Cu8ZnCdO10 (R-3m)

This crystal was modelled from Mg4ZnO5 (R-3m; itself made from MgO by substitution) by replacing 50% of the Zn by Cd in an ordered pattern, then replacing Mg by Cu.

Method
PBE: plane-wave DFT (VASP), gave the structure
MACE-MPA-0: machine-learned potential, relaxed for itself

Computing times, on virtual CPUs of a shared server
Method | k-points | One run
PBE (VASP) | 5×5×5 | 2.3 min on 8 CPUs
MACE-MPA-0 | n/a | under 1 s on 1 CPU
One run is the wall time to compute the 20-atom cell from scratch, at fixed geometry with those k-points, plus any analysis of its bands, orbitals and charges, which differs between methods.

A machine-learned potential finds that this structure, once disturbed, distorts and gains at least 114 meV per atom. The density of states is a broadened average over interpolated bands, and can be 20% or more from the value at the Fermi level itself.

Properties
Property | PBE | MACE-MPA-0
Formation energy (eV/atom) | −0.544 | −0.654
Volume per atom (Å³) | 10.02 | 9.97
Density of states within 0.4 eV of E_F (states/eV per atom) | 0.71 | n/a

It has no band gap in PBE, and the states at the Fermi level are mainly Cu d and O p.

Stability
At 0 K, MACE-MPA-0 finds it unstable, with imaginary vibration at the zone centre (down to 179i cm⁻¹).

Structure
data_Cu8ZnCdO10
_symmetry_space_group_name_H-M 'R-3m'
_symmetry_Int_Tables_number 166
_cell_length_a 3.045
_cell_length_b 3.045
_cell_length_c 74.891
_cell_angle_alpha 90
_cell_angle_beta 90
_cell_angle_gamma 120
loop_
_atom_site_label
_atom_site_fract_x
_atom_site_fract_y
_atom_site_fract_z
O1 0 0 0.3499
O2 0 0 0.1456
O3 0 0 0.447
O4 0 0 0.0493
O5 0 0 0.2519
Cu1 0 0 0.3003
Cu2 0 0 0.2033
Cu3 0 0 0.3986
Cu4 0 0 0.0977
Cd1 0 0 0.5
Zn1 0 0 0